Crystal record: La2Fe3 (P-3m1)

The starting structure is a calculated one from the Alexandria database (agm003193534).

Our DFT code relaxed the cell in PBEsol, with our DFT code's soft PAW datasets, plane waves to 420 eV, Gaussian smearing of 0.1 eV. That geometry also served for the hybrid HSE06 (our DFT code). A copy was also relaxed with the machine-learned potential PET-OMat-S.

Computing times, on virtual CPUs of a shared AMD EPYC server
Method | k-points | One run
PBEsol (our DFT code) | 12×12×5 | 62 s on 1 CPU
r2SCAN (VASP) | 12×12×5 | not given
MS-PBEl (VASP) | 12×12×5 | not given
HSE06 (our DFT code) | 11×11×5 | 71 s on 16 CPUs
HISS (our DFT code) | 11×11×5 | 82 s on 16 CPUs
PET-OMat-S | n/a | under 1 s on 1 CPU
PBEsol+DMFT (w2dynamics) | 10×10×4 | not given
One run is the wall time to compute the 5-atom cell from scratch, at fixed geometry with those k-points, plus any analysis of its bands, orbitals and charges, which differs between methods. DMFT's k-points and times are for primitive cells, which can have fewer atoms, and one run covers its bands and all the iterations of its loop.

HSE06 tends to make a metal's bands too wide and its moments too large, so a GGA is often nearer to measurement. The density of states is a broadened average over interpolated bands, and can be 20% or more from the value at the Fermi level itself. Bulk La2Fe3 was computed with parallel spins. At its relaxed geometry under PBEsol, the lower of two antiparallel starts ends within 15 meV per magnetic atom, so the true order is left open.

data_La2Fe3
_symmetry_space_group_name_H-M 'P-3m1'
_symmetry_Int_Tables_number 164
_cell_length_a 4.058
_cell_length_b 4.058
_cell_length_c 7.834
_cell_angle_alpha 90
_cell_angle_beta 90
_cell_angle_gamma 120
loop_
_atom_site_label
_atom_site_fract_x
_atom_site_fract_y
_atom_site_fract_z
Fe1 0 0 0
Fe2 0.6667 0.3333 0.0442
La1 0.3333 0.6667 0.2802

Property | Method and value
Formation energy (eV/atom) | PBEsol gives 0.064, PET-OMat-S gives 0.059
Spin moment per atom (μB) | PBEsol gives 0.76, HSE06 gives 1.05
Volume per atom (Å³) | PBEsol gives 22.35, PET-OMat-S gives 24.77
Bulk modulus (GPa) | PBEsol gives 33, PET-OMat-S gives 35
Density of states at E_F (states/eV per atom) | PBEsol gives 1.08, HSE06 gives 0.83
Shear modulus (GPa) | PBEsol gives 16, PET-OMat-S gives 25

It has no band gap in PBEsol, and the states at the Fermi level are mainly Fe d and La d. It has none in HSE06 or HISS either. Dynamical mean-field theory (PBEsol+DMFT in w2dynamics; U = 6.6 eV and J = 0.82 eV on Fe d; no 4f states) describes the paramagnet at 600 K. Such results depend on U and J. The paramagnet is a bad metal, in which d electrons of Fe scatter too strongly to form quasiparticles, so it has no mass enhancement. It has unscreened d moments of up to 1.5 μB.

At 0 K, PBEsol finds no imaginary vibration at the zone centre. In PBEsol it is unstable against its elements.